Relaxed structures: Ga4TeSe3

A uniaxial stress strained Ga4TeSe3 along [0001]. Positive strain is tensile. The atoms and the rest of the lattice relaxed, so that the only stress is the imposed one.

Ga4TeSe3 (P3m1), relaxed in PBE+D3(BJ) (VASP):
{"group": "P3m1", "cell": {"a": 3.857, "c": 15.969}, "sites": [["Ga", "1a", 0, 0, 0.0728], ["Ga", "1a", 0, 0, 0.9195], ["Ga", "1c", "2/3", "1/3", 0.4312], ["Ga", "1c", "2/3", "1/3", 0.5838], ["Se", "1b", "1/3", "2/3", 0.6553], ["Se", "1c", "2/3", "1/3", 0.1444], ["Se", "1c", "2/3", "1/3", 0.8484], ["Te", "1b", "1/3", "2/3", 0.3447]]}

Ga4TeSe3 (P3m1), -0.5% uniaxial strain along [0001], relaxed in PBE+D3(BJ) (VASP):
{"group": "P3m1", "cell": {"a": 3.859, "c": 15.884}, "sites": [["Ga", "1a", 0, 0, 0.0731], ["Ga", "1a", 0, 0, 0.9191], ["Ga", "1c", "2/3", "1/3", 0.4309], ["Ga", "1c", "2/3", "1/3", 0.5842], ["Se", "1b", "1/3", "2/3", 0.6559], ["Se", "1c", "2/3", "1/3", 0.1449], ["Se", "1c", "2/3", "1/3", 0.8478], ["Te", "1b", "1/3", "2/3", 0.3441]]}

Ga4TeSe3 (P3m1), +0.5% uniaxial strain along [0001], relaxed in PBE+D3(BJ) (VASP):
{"group": "P3m1", "cell": {"a": 3.855, "c": 16.044}, "sites": [["Ga", "1a", 0, 0, 0.0726], ["Ga", "1a", 0, 0, 0.9199], ["Ga", "1c", "2/3", "1/3", 0.4314], ["Ga", "1c", "2/3", "1/3", 0.5834], ["Se", "1b", "1/3", "2/3", 0.6547], ["Se", "1c", "2/3", "1/3", 0.1439], ["Se", "1c", "2/3", "1/3", 0.849], ["Te", "1b", "1/3", "2/3", 0.3452]]}

Ga4TeSe3 (P3m1), +1% uniaxial strain along [0001], relaxed in PBE+D3(BJ) (VASP):
{"group": "P3m1", "cell": {"a": 3.853, "c": 16.124}, "sites": [["Ga", "1a", 0, 0, 0.0724], ["Ga", "1a", 0, 0, 0.9203], ["Ga", "1c", "2/3", "1/3", 0.4316], ["Ga", "1c", "2/3", "1/3", 0.5829], ["Se", "1b", "1/3", "2/3", 0.6541], ["Se", "1c", "2/3", "1/3", 0.1435], ["Se", "1c", "2/3", "1/3", 0.8496], ["Te", "1b", "1/3", "2/3", 0.3457]]}

Ga4TeSe3 (P3m1), +1% uniaxial strain along [0001], other dimensions held, relaxed in PBE+D3(BJ) (VASP):
{"group": "P3m1", "cell": {"a": 3.857, "c": 16.124}, "sites": [["Ga", "1a", 0, 0, 0.0724], ["Ga", "1a", 0, 0, 0.9203], ["Ga", "1c", "2/3", "1/3", 0.4316], ["Ga", "1c", "2/3", "1/3", 0.5829], ["Se", "1b", "1/3", "2/3", 0.654], ["Se", "1c", "2/3", "1/3", 0.1434], ["Se", "1c", "2/3", "1/3", 0.8497], ["Te", "1b", "1/3", "2/3", 0.3458]]}
